Relaxed structures: RuAl

In RuAl, one Ru atom in 16 was replaced by Y or Lu. All runs used one cell of 32 atoms, in which the atoms and the lattice relaxed.

Y substituting for Ru in RuAl (Pm-3m), 1 in 16, relaxed in r2SCAN (our DFT code):
{"group": "Fm-3m", "cell": {"a": 12.066}, "sites": [["Al", "32f", 0.124, 0.124, 0.376], ["Al", "32f", 0.1345, 0.1345, 0.1345], ["Ru", "4b", 0, 0, 0.5], ["Ru", "8c", 0.25, 0.25, 0.25], ["Ru", "24d", 0, 0.25, 0.25], ["Ru", "24e", 0, 0, 0.2438], ["Y", "4a", 0, 0, 0]]}

Y substituting for Ru in RuAl (Pm-3m), 1 in 16, relaxed in PBEsol (our DFT code):
{"group": "Fm-3m", "cell": {"a": 12.033}, "sites": [["Al", "32f", 0.1239, 0.1239, 0.3761], ["Al", "32f", 0.1339, 0.1339, 0.1339], ["Ru", "4b", 0, 0, 0.5], ["Ru", "8c", 0.25, 0.25, 0.25], ["Ru", "24d", 0, 0.25, 0.25], ["Ru", "24e", 0, 0, 0.2438], ["Y", "4a", 0, 0, 0]]}

Y substituting for Ru in RuAl (Pm-3m), 1 in 16, relaxed in OFR2 (VASP):
{"group": "Fm-3m", "cell": {"a": 12.039}, "sites": [["Al", "32f", 0.1239, 0.1239, 0.3761], ["Al", "32f", 0.1341, 0.1341, 0.1341], ["Ru", "4b", 0, 0, 0.5], ["Ru", "8c", 0.25, 0.25, 0.25], ["Ru", "24d", 0, 0.25, 0.25], ["Ru", "24e", 0, 0, 0.2438], ["Y", "4a", 0, 0, 0]]}

Y substituting for Ru in RuAl (Pm-3m), 1 in 16, relaxed in r2SCAN+SOC (our DFT code):
{"group": "Fm-3m", "cell": {"a": 12.066}, "sites": [["Al", "32f", 0.124, 0.124, 0.376], ["Al", "32f", 0.1345, 0.1345, 0.1345], ["Ru", "4b", 0, 0, 0.5], ["Ru", "8c", 0.25, 0.25, 0.25], ["Ru", "24d", 0, 0.25, 0.25], ["Ru", "24e", 0, 0, 0.2437], ["Y", "4a", 0, 0, 0]]}

Y substituting for Ru in RuAl (Pm-3m), 1 in 16, relaxed in HSE06 (our DFT code):
{"group": "Fm-3m", "cell": {"a": 12.027}, "sites": [["Al", "32f", 0.1247, 0.1247, 0.3753], ["Al", "32f", 0.1353, 0.1353, 0.1353], ["Ru", "4b", 0, 0, 0.5], ["Ru", "8c", 0.25, 0.25, 0.25], ["Ru", "24d", 0, 0.25, 0.25], ["Ru", "24e", 0, 0, 0.2429], ["Y", "4a", 0, 0, 0]]}

Lu substituting for Ru in RuAl (Pm-3m), 1 in 16, relaxed in r2SCAN (our DFT code):
{"group": "Fm-3m", "cell": {"a": 12.043}, "sites": [["Al", "32f", 0.124, 0.124, 0.376], ["Al", "32f", 0.1336, 0.1336, 0.1336], ["Lu", "4a", 0, 0, 0], ["Ru", "4b", 0, 0, 0.5], ["Ru", "8c", 0.25, 0.25, 0.25], ["Ru", "24d", 0, 0.25, 0.25], ["Ru", "24e", 0, 0, 0.2429]]}

Lu substituting for Ru in RuAl (Pm-3m), 1 in 16, relaxed in PBEsol (our DFT code):
{"group": "Fm-3m", "cell": {"a": 12.012}, "sites": [["Al", "32f", 0.1239, 0.1239, 0.3761], ["Al", "32f", 0.1331, 0.1331, 0.1331], ["Lu", "4a", 0, 0, 0], ["Ru", "4b", 0, 0, 0.5], ["Ru", "8c", 0.25, 0.25, 0.25], ["Ru", "24d", 0, 0.25, 0.25], ["Ru", "24e", 0, 0, 0.243]]}

Lu substituting for Ru in RuAl (Pm-3m), 1 in 16, relaxed in OFR2 (VASP):
{"group": "Fm-3m", "cell": {"a": 12.017}, "sites": [["Al", "32f", 0.1239, 0.1239, 0.3761], ["Al", "32f", 0.1333, 0.1333, 0.1333], ["Lu", "4a", 0, 0, 0], ["Ru", "4b", 0, 0, 0.5], ["Ru", "8c", 0.25, 0.25, 0.25], ["Ru", "24d", 0, 0.25, 0.25], ["Ru", "24e", 0, 0, 0.2429]]}

Lu substituting for Ru in RuAl (Pm-3m), 1 in 16, relaxed in r2SCAN+SOC (our DFT code):
{"group": "Fm-3m", "cell": {"a": 12.042}, "sites": [["Al", "32f", 0.124, 0.124, 0.376], ["Al", "32f", 0.1335, 0.1335, 0.1335], ["Lu", "4a", 0, 0, 0], ["Ru", "4b", 0, 0, 0.5], ["Ru", "8c", 0.25, 0.25, 0.25], ["Ru", "24d", 0, 0.25, 0.25], ["Ru", "24e", 0, 0, 0.2427]]}

Lu substituting for Ru in RuAl (Pm-3m), 1 in 16, relaxed in HSE06 (our DFT code):
{"group": "Fm-3m", "cell": {"a": 12.011}, "sites": [["Al", "32f", 0.1248, 0.1248, 0.3752], ["Al", "32f", 0.1347, 0.1347, 0.1347], ["Lu", "4a", 0, 0, 0], ["Ru", "4b", 0, 0, 0.5], ["Ru", "8c", 0.25, 0.25, 0.25], ["Ru", "24d", 0, 0.25, 0.25], ["Ru", "24e", 0, 0, 0.2422]]}
